Crystal record: FeCo2Sn (P4/mmm)

This crystal was derived from FeCo2Ga (P4/mmm) by replacing Ga by Sn.

PBEsol: plane-wave DFT (VASP), gave the structure
SevenNet-0: machine-learned potential, relaxed for itself
OFR2: meta-GGA DFT (VASP), at the PBEsol geometry

Computing times, on virtual CPUs of a shared Intel Xeon server
Method | k-points | One run
PBEsol (VASP) | 10×10×14 | not given
OFR2 (VASP) | 10×10×14 | not given
r2SCAN (VASP) | 10×10×14 | not given
SevenNet-0 | n/a | under 1 s on 1 CPU
PBEsol+DMFT (w2dynamics) | 22×16×16 | 10 min on 8 CPUs
One run is the wall time to compute the 4-atom cell from scratch, at fixed geometry with those k-points, plus any analysis of its bands, orbitals and charges, which differs between methods. DMFT's k-points and times are for primitive cells, which can have fewer atoms, and one run covers its bands and all the iterations of its loop.

The anisotropy is the energy with the spins across an axis, as a mean over such directions, less that with them along it. Here that axis is the crystal's main axis of symmetry. It is the spin-orbit part alone, with no dipolar or shape energy, for a perfectly ordered crystal at 0 K, from the magnetic force theorem on a finer k-mesh than the one listed (in the first method, 16×16×21). In tests on 17 metals, PBEsol gave the measured sign for 16, but came within a factor of two for only 10. OFR2 is an orbital-free form of r2SCAN, made for metals, which takes the density's Laplacian in place of the kinetic energy density. Bulk FeCo2Sn was computed with parallel spins. At its relaxed geometry under PBEsol, one antiparallel start ends about 60 meV per magnetic atom higher, and no other order was tried.

{"space_group": "P4/mmm (No. 123)", "abc_angstrom": [4.065, 4.065, 3.117], "angles": [90, 90, 90], "sites": [["Fe", "1a", 0, 0, 0], ["Co", "2e", 0, 0.5, 0.5], ["Sn", "1c", 0.5, 0.5, 0]]}

Property | Method and value
Formation energy (eV/atom) | PBEsol gives 0.033, SevenNet-0 gives 0.014
Spin moment per atom (μB) | PBEsol gives 1.31, OFR2 gives 1.36
Volume per atom (Å³) | PBEsol gives 12.88, SevenNet-0 gives 13.26
Magnetocrystalline anisotropy (positive for an easy axis), in meV/atom | PBEsol gives −0.073

It has no band gap in PBEsol, and the states at the Fermi level are mainly Co d and Fe d. LDA in the program GPAW disagrees on the magnetocrystalline anisotropy (positive for an easy axis), giving −0.011 meV/atom. Dynamical mean-field theory (PBEsol+DMFT in w2dynamics; U = 7.3 eV and J = 0.88 eV on Co d; U = 6.6 eV and J = 0.82 eV on Fe d) describes the paramagnet at 600 K. Such results depend on U and J. The paramagnet is a bad metal, in which d electrons of Fe scatter too strongly to form quasiparticles, so it has no mass enhancement. It has unscreened d moments of up to 2.5 μB.

At 0 K, PBEsol finds no imaginary vibration at the zone centre. In PBEsol it is unstable against its elements.